Relaxed structures from a DFT study of InGaZnO4 (R3m) with Al on 4% of the Ga sites (4.9×10²⁰ cm⁻³); crystal with Ga and Zn in separate layers, periodic array of neutral dopants, at the undoped r2SCAN lattice

They can include metastable forms, forms that only their symmetry keeps from distorting, and reference structures, such as a clean host or a free molecule. Many lattices were held, and may come from another functional.

A doped cell (1 Al, 24 Ga, 25 In, 100 O and 25 Zn atoms), relaxed in r2SCAN on the undoped crystal's lattice:
175
Lattice="0 -9.557 -8.5883 8.2766 -4.7785 8.5883 -8.2766 -4.7785 8.5883" pbc="T T T"
Al -1.655 -10.513 -6.051
Ga 1.632 -10.51 -6.063
O -0.064 -9.594 -6.066
Ga -0.009 -7.667 -6.063
O -1.655 -10.513 -4.151
O 1.651 -10.51 -4.112
O 0.001 -7.65 -4.112
In -1.655 -12.415 -3.05
In -3.303 -9.562 -3.05
In -0.008 -9.562 -3.05
In -4.965 -12.423 -3.04
In 1.654 -12.423 -3.04
In 4.966 -12.424 -3.039
In 3.309 -9.556 -3.039
In -1.655 -6.691 -3.04
In 1.655 -6.692 -3.039
In 0 -3.823 -3.039
O -3.308 -11.467 -1.984
O -0.003 -11.467 -1.984
O 3.31 -11.469 -1.98
O -1.655 -8.604 -1.984
O 1.652 -8.603 -1.982
O 0 -5.735 -1.98
Zn -3.31 -11.468 -0.013
Zn 0 -11.468 -0.013
Zn 3.314 -11.473 -0.009
Zn 6.621 -11.474 -0.007
Zn -1.655 -8.602 -0.013
Zn 1.655 -8.602 -0.012
Zn -0.003 -5.729 -0.009
Zn 1.651 -2.864 -0.007
O -4.965 -12.424 0.551
O -1.655 -12.424 0.552
O 1.655 -12.424 0.551
O 4.967 -12.438 0.558
O -3.31 -9.557 0.552
O 0 -9.557 0.552
O 3.31 -9.561 0.553
O -1.655 -6.691 0.551
O 1.652 -6.688 0.553
O -0.012 -3.815 0.558
Ga -3.316 -15.289 2.524
Ga 0.006 -15.289 2.524
Ga 3.334 -15.288 2.525
O 5.03 -14.372 2.522
O -4.978 -14.337 2.507
O -1.655 -14.337 2.508
O 1.667 -14.337 2.507
Ga -4.968 -12.425 2.523
Ga -1.655 -12.425 2.523
Ga 1.657 -12.425 2.523
Ga 4.975 -12.446 2.525
O -6.628 -11.478 2.507
O -3.312 -11.469 2.508
O 0.001 -11.469 2.508
O 3.318 -11.478 2.507
O 6.621 -11.473 2.507
Ga -6.622 -9.563 2.524
Ga -3.311 -9.557 2.523
Ga 0.001 -9.557 2.523
Ga 3.312 -9.563 2.524
Ga 6.621 -9.561 2.524
O -4.967 -8.601 2.508
O -1.655 -8.6 2.508
O 1.657 -8.601 2.508
O 4.966 -8.603 2.507
Ga -4.962 -6.686 2.524
Ga -1.655 -6.688 2.523
Ga 1.651 -6.686 2.524
Ga 4.964 -6.691 2.522
O -3.306 -5.723 2.507
O -0.005 -5.723 2.507
O 3.309 -5.733 2.507
Ga -3.296 -3.804 2.525
Ga -0.014 -3.804 2.525
Ga 3.307 -3.821 2.524
O 1.651 -2.865 2.507
O -1.655 -2.793 2.522
O -3.313 -15.29 4.478
O 0.002 -15.29 4.478
O 3.315 -15.288 4.476
O -4.966 -12.424 4.478
O -1.655 -12.424 4.478
O 1.655 -12.424 4.478
O 4.965 -12.429 4.476
O -6.621 -9.559 4.478
O -3.311 -9.557 4.478
O 0 -9.557 4.478
O 3.311 -9.559 4.478
O 6.621 -9.558 4.479
O -4.964 -6.689 4.478
O -1.655 -6.69 4.478
O 1.653 -6.689 4.478
O 4.964 -6.691 4.477
O -3.306 -3.821 4.476
O -0.004 -3.821 4.476
O 3.31 -3.822 4.479
In 0 -17.203 5.55
In -1.655 -14.335 5.548
In 1.657 -14.335 5.549
In -3.311 -11.469 5.548
In 0 -11.469 5.548
In 3.311 -11.471 5.549
In -4.966 -8.601 5.548
In -1.655 -8.601 5.548
In 1.655 -8.601 5.548
In 4.966 -8.601 5.55
In -6.621 -5.734 5.55
In -3.309 -5.733 5.549
In -0.002 -5.733 5.549
In 3.311 -5.734 5.55
In 6.621 -5.734 5.54
O -1.655 -16.248 6.61
O 1.656 -16.247 6.608
O -3.311 -13.38 6.608
O 0 -13.38 6.608
O 3.314 -13.382 6.606
O -4.966 -10.513 6.608
O -1.655 -10.513 6.607
O 1.655 -10.513 6.608
O 4.966 -10.513 6.608
O -6.622 -7.645 6.61
O -3.311 -7.646 6.608
O 0 -7.646 6.608
O 3.311 -7.645 6.61
O 6.621 -7.64 6.609
O -4.966 -4.778 6.608
O -1.655 -4.774 6.606
O 1.655 -4.778 6.608
O 4.97 -4.781 6.609
Zn 1.652 -16.252 8.58
Zn -3.311 -13.382 8.578
Zn 0 -13.382 8.578
Zn 3.311 -13.38 8.576
Zn -4.968 -10.512 8.578
Zn -1.655 -10.513 8.577
Zn 1.657 -10.512 8.578
Zn 4.969 -10.507 8.58
Zn -3.312 -7.645 8.578
Zn 0.001 -7.645 8.578
Zn 3.315 -7.643 8.581
Zn 6.621 -7.621 8.58
Zn -4.972 -4.779 8.58
Zn -1.655 -4.778 8.576
Zn 1.661 -4.779 8.58
Zn 4.987 -4.791 8.58
Zn 8.256 -4.791 8.58
O -0.001 -17.217 9.147
O -1.655 -14.34 9.14
O 1.656 -14.339 9.141
O -3.311 -11.469 9.14
O 0.001 -11.469 9.14
O 3.314 -11.467 9.141
O -4.97 -8.599 9.14
O -1.655 -8.6 9.14
O 1.659 -8.599 9.14
O 4.978 -8.594 9.147
O -6.634 -5.728 9.147
O -3.314 -5.732 9.141
O 0.003 -5.732 9.141
O 3.323 -5.728 9.147
O 6.621 -5.734 9.21
O 0 -13.382 11.095
Ga 0.001 -11.469 11.11
O -1.655 -10.513 11.097
O 1.657 -10.512 11.095
Ga -1.655 -8.6 11.11
Ga 1.659 -8.599 11.112
O -3.312 -7.645 11.095
O 0.002 -7.645 11.095
O 3.315 -7.643 11.096
O 0.002 -11.47 13.065
O -1.655 -8.599 13.065
O 1.656 -8.601 13.068
O -0.005 -9.56 15.198
